KRbNa2ZrS3Se (Cm)

This crystal was derived from Cs2Ag2ZrS3Se (P1) by replacing Ag by Na, then replacing Cs by Rb, then replacing 50% of the Rb by K in an ordered pattern.

The geometry is from r2SCAN (our DFT code, 500 eV cutoff) under symmetry constraints. Single-point runs followed with the hybrid HSE06 (our DFT code). Values from PBEsol (our DFT code) follow a separate relaxation.

Computing times, on virtual CPUs of a shared AMD EPYC server
Method | k-points | One run
r2SCAN (our DFT code) | 4×4×4 | 1.7 min on 1 CPU
PBEsol (our DFT code) | 4×4×4 | 59 s on 1 CPU
r2SCAN (our DFT code, second run) | 4×4×4 | 1.9 min on 1 CPU
HSE06 (our DFT code) | 2×2×2 | 44 s on 1 CPU
HSE12 (our DFT code) | 2×2×2 | 44 s on 1 CPU
One run is the wall time to compute the 9-atom cell from scratch, at fixed geometry with those k-points, plus any analysis of its bands, orbitals and charges, which differs between methods.

An atom moved by 0.8 Å as the cell relaxed, so its bonds may not be those that it was built with. The cell's proportions changed by 29% as it relaxed. The formation energy's elemental references include the S8 molecule.

Property | r2SCAN | HSE06 | PBEsol
Band gap (eV) | 3.45 | 3.88 | 2.95
Formation energy (eV/atom) | −1.532 | n/a | −1.295
Volume per atom (Å³) | 36.01 | n/a | 35.44
Mean static permittivity | 5.5 | n/a | 5.5

In r2SCAN the gap is indirect; the valence edge is mainly Se p and S p. LDA in the program GPAW disagrees on the volume per atom, giving 32.70 Å³.

At 0 K, r2SCAN finds no imaginary vibration at the zone centre, though the machine-learned potential MACE-MPA-0 finds almost no stiffness against one strain.

The crystal is monoclinic (Cm). Its primitive cell in POSCAR format:
KRbNa2ZrS3Se
1.0
6.7731 0.2173 1.3674
0.0877 6.9032 0.3602
1.4933 3.8353 7.423
S Se Zr Na K Rb
3 1 1 2 1 1
Direct
0.382 0.1194 0.7138
0.9877 0.725 0.7138
0.1504 0.3632 0.3073
0.5794 0.9291 0.3123
0.272 0.0361 0.5128
0.7789 0.0633 0.5032
0.2544 0.5388 0.5032
0.9685 0.7801 0.0722
0.5151 0.4154 0.8903